Relaxed structures: NbWMo2

One point defect at a time was put into NbWMo2: W vacancy; Mo-on-W antisite; H interstitial. The perfect cell has 32 atoms. Its lattice was held, and the atoms relaxed.

NbWMo2 (P4/mmm), relaxed in r2SCAN:
{"group": "P4/mmm", "cell": {"a": 4.508, "c": 3.186}, "sites": [["Mo", "2e", 0, 0.5, 0.5], ["Nb", "1a", 0, 0, 0], ["W", "1c", 0.5, 0.5, 0]]}

NbWMo2 (P4/mmm), relaxed in PBEsol:
{"group": "P4/mmm", "cell": {"a": 4.478, "c": 3.166}, "sites": [["Mo", "2e", 0, 0.5, 0.5], ["Nb", "1a", 0, 0, 0], ["W", "1c", 0.5, 0.5, 0]]}

A neutral W vacancy in NbWMo2 (P4/mmm), 32-atom cell, relaxed in r2SCAN:
{"group": "I4/mmm", "cell": {"a": 9.017, "c": 12.746}, "sites": [["Mo", "16n", 0, 0.2487, 0.3748], ["Mo", "16n", 0, 0.2503, 0.1246], ["Nb", "8f", 0.25, 0.25, 0.25], ["Nb", "8h", 0.2491, 0.2491, 0.5], ["W", "2a", 0, 0, 0], ["W", "4c", 0, 0.5, 0], ["W", "4d", 0, 0.5, 0.25], ["W", "4e", 0, 0, 0.2508]]}

A neutral W vacancy in NbWMo2 (P4/mmm), 32-atom cell, relaxed in PBEsol:
{"group": "I4/mmm", "cell": {"a": 8.956, "c": 12.662}, "sites": [["Mo", "16n", 0, 0.2487, 0.3749], ["Mo", "16n", 0, 0.2501, 0.1245], ["Nb", "8f", 0.25, 0.25, 0.25], ["Nb", "8h", 0.2488, 0.2488, 0.5], ["W", "2a", 0, 0, 0], ["W", "4c", 0, 0.5, 0], ["W", "4d", 0, 0.5, 0.25], ["W", "4e", 0, 0, 0.2509]]}

A neutral Mo-on-W antisite in NbWMo2 (P4/mmm), 32-atom cell, relaxed in r2SCAN:
{"group": "I4/mmm", "cell": {"a": 9.017, "c": 12.746}, "sites": [["Mo", "2b", 0, 0, 0.5], ["Mo", "16n", 0, 0.2499, 0.3751], ["Mo", "16n", 0, 0.2501, 0.125], ["Nb", "8f", 0.25, 0.25, 0.25], ["Nb", "8h", 0.2498, 0.2498, 0], ["W", "2a", 0, 0, 0], ["W", "4c", 0, 0.5, 0], ["W", "4d", 0, 0.5, 0.25], ["W", "4e", 0, 0, 0.2498]]}

A neutral Mo-on-W antisite in NbWMo2 (P4/mmm), 32-atom cell, relaxed in PBEsol:
{"group": "I4/mmm", "cell": {"a": 8.956, "c": 12.662}, "sites": [["Mo", "2b", 0, 0, 0.5], ["Mo", "16n", 0, 0.2498, 0.3751], ["Mo", "16n", 0, 0.2501, 0.125], ["Nb", "8f", 0.25, 0.25, 0.25], ["Nb", "8h", 0.2499, 0.2499, 0], ["W", "2a", 0, 0, 0], ["W", "4c", 0, 0.5, 0], ["W", "4d", 0, 0.5, 0.25], ["W", "4e", 0, 0, 0.2499]]}

A neutral H interstitial in NbWMo2 (P4/mmm), 32-atom cell, relaxed in r2SCAN:
33
Lattice="4.5084 4.5084 6.3728 -4.5084 4.5084 -6.3728 -4.5084 -4.5084 6.3728" pbc="T T T"
W -2.257 2.262 -3.182
Mo -4.503 2.252 -1.6
Mo -2.247 4.512 -1.601
W -2.249 2.255 -0.002
Nb -0.002 4.512 0
Mo -6.762 -0.001 1.591
Mo -2.251 -0.002 1.595
Mo -4.467 2.223 1.616
Mo -0.001 2.255 1.591
Mo -2.25 4.51 1.592
Mo -0.002 6.766 1.595
Nb -4.505 -0.006 3.191
Nb 0.001 0.001 3.181
W 2.249 2.249 3.2
W -2.247 2.252 3.19
Nb -0.006 4.512 3.191
Mo -4.515 -2.256 4.773
Mo -2.256 0.005 4.773
Mo -4.507 2.254 4.781
Mo 0.003 2.262 4.772
Mo -2.256 4.502 4.773
Mo 2.254 4.51 4.781
W -2.296 -2.296 6.334
Nb 0.037 0.037 6.343
W -2.254 2.26 6.371
W 2.259 2.259 6.37
Nb 0.003 4.506 6.373
Nb 4.503 4.503 6.37
H -1.157 -1.157 7.222
Mo -2.286 0.041 7.989
Mo 0.002 2.258 7.965
Nb 0.005 0.005 9.562
W 2.256 2.256 9.552

A neutral H interstitial in NbWMo2 (P4/mmm), 32-atom cell, relaxed in PBEsol:
33
Lattice="4.4782 4.4782 6.3312 -4.4782 4.4782 -6.3312 -4.4782 -4.4782 6.3312" pbc="T T T"
W -2.242 2.248 -3.161
Mo -4.474 2.238 -1.588
Mo -2.231 4.481 -1.591
W -2.233 2.239 -0.003
Nb -0.002 4.481 0
Mo -6.717 -0.001 1.58
Mo -2.236 -0.002 1.585
Mo -4.435 2.204 1.607
Mo -0.001 2.24 1.58
Mo -2.235 4.479 1.581
Mo -0.002 6.72 1.585
Nb -4.475 -0.008 3.171
Nb 0.001 0.001 3.16
W -2.23 2.237 3.17
W 2.234 2.234 3.176
Nb -0.008 4.481 3.171
Mo -4.485 -2.241 4.741
Mo -2.241 0.004 4.743
Mo -4.477 2.239 4.749
Mo 0.003 2.248 4.74
Mo -2.241 4.471 4.741
Mo 2.239 4.48 4.749
W -2.282 -2.282 6.291
Nb 0.039 0.039 6.301
W -2.239 2.245 6.329
W 2.244 2.244 6.327
Nb 0.003 4.476 6.331
Nb 4.473 4.473 6.327
H -1.145 -1.145 7.18
Mo -2.274 0.044 7.939
Mo 0.001 2.243 7.913
Nb 0.004 0.004 9.498
W 2.24 2.24 9.49
